Relaxed structures: MnZnTe2

In MnZnTe2, every Te atom was replaced by S or Se. Each began in the structure of MnZnTe2, and the atoms and the lattice relaxed within its symmetry.

MnZnSe2 (Cm), spin-polarized, relaxed in PBEsol (GPAW):
{"group": "Cm", "cell": {"a": 6.838, "b": 4.019, "c": 7.029, "beta": 108.8}, "sites": [["Mn", "2a", 0.4997, 0.5, 0.9972], ["Se", "2a", 0.3754, 0.5, 0.6224], ["Se", "2a", 0.376, 0, 0.1313], ["Zn", "2a", 0.4989, 0, 0.4992]]}
